Relaxed structures: MgZnO2

In MgZnO2, one O atom in 18 (next to 3 Mg and 1 Zn) was replaced by N, F or P. All runs used one cell of 36 atoms, in which the atoms and the lattice relaxed.

N substituting for O (next to 3 Mg and 1 Zn) in MgZnO2 (P3m1), 1 in 18, spin-polarized, relaxed in PBE (VASP):
{"group": "R3m", "cell": {"a": 9.96, "c": 15.501}, "sites": [["Mg", "9b", 0.1052, 0.5526, 0.3924], ["Mg", "9b", 0.1108, 0.2217, 0.057], ["Mg", "9b", 0.111, 0.222, 0.3925], ["N", "3a", 0, 0, 0.7586], ["O", "3a", 0, 0, 0.0919], ["O", "3a", 0, 0, 0.4281], ["O", "9b", 0.1093, 0.5546, 0.2623], ["O", "9b", 0.1106, 0.2212, 0.9269], ["O", "9b", 0.1107, 0.2214, 0.2629], ["O", "18c", 0.0004, 0.3369, 0.7594], ["Zn", "3a", 0, 0, 0.2222], ["Zn", "3a", 0, 0, 0.5585], ["Zn", "3a", 0, 0, 0.8886], ["Zn", "18c", 0, 0.3349, 0.8886]]}

F substituting for O (next to 3 Mg and 1 Zn) in MgZnO2 (P3m1), 1 in 18, relaxed in PBE (VASP):
{"group": "R3m", "cell": {"a": 9.958, "c": 15.728}, "sites": [["F", "3a", 0, 0, 0.7516], ["Mg", "9b", 0.1002, 0.5501, 0.388], ["Mg", "9b", 0.1068, 0.5534, 0.7268], ["Mg", "9b", 0.1107, 0.2213, 0.3885], ["O", "3a", 0, 0, 0.0896], ["O", "3a", 0, 0, 0.4246], ["O", "9b", 0.1085, 0.5543, 0.5975], ["O", "9b", 0.1102, 0.2205, 0.5961], ["O", "9b", 0.111, 0.2221, 0.2607], ["O", "18c", 0.0027, 0.3341, 0.4266], ["Zn", "3a", 0, 0, 0.2207], ["Zn", "3a", 0, 0, 0.5524], ["Zn", "3a", 0, 0, 0.9151], ["Zn", "18c", 0.0002, 0.3323, 0.5553]]}

P substituting for O (next to 3 Mg and 1 Zn) in MgZnO2 (P3m1), 1 in 18, spin-polarized, relaxed in PBE (VASP):
{"group": "R3m", "cell": {"a": 10.006, "c": 15.921}, "sites": [["Mg", "9b", 0.0751, 0.5376, 0.7095], ["Mg", "9b", 0.1094, 0.5547, 0.3921], ["Mg", "9b", 0.1106, 0.5553, 0.0633], ["O", "3a", 0, 0, 0.4302], ["O", "3a", 0, 0, 0.7597], ["O", "9b", 0.1038, 0.5519, 0.5864], ["O", "9b", 0.1053, 0.5527, 0.9388], ["O", "9b", 0.1099, 0.5549, 0.2633], ["O", "18c", 0.0018, 0.3313, 0.4271], ["P", "3a", 0, 0, 0.0991], ["Zn", "3a", 0, 0, 0.2391], ["Zn", "3a", 0, 0, 0.5601], ["Zn", "3a", 0, 0, 0.8889], ["Zn", "18c", 0.0001, 0.3402, 0.8865]]}
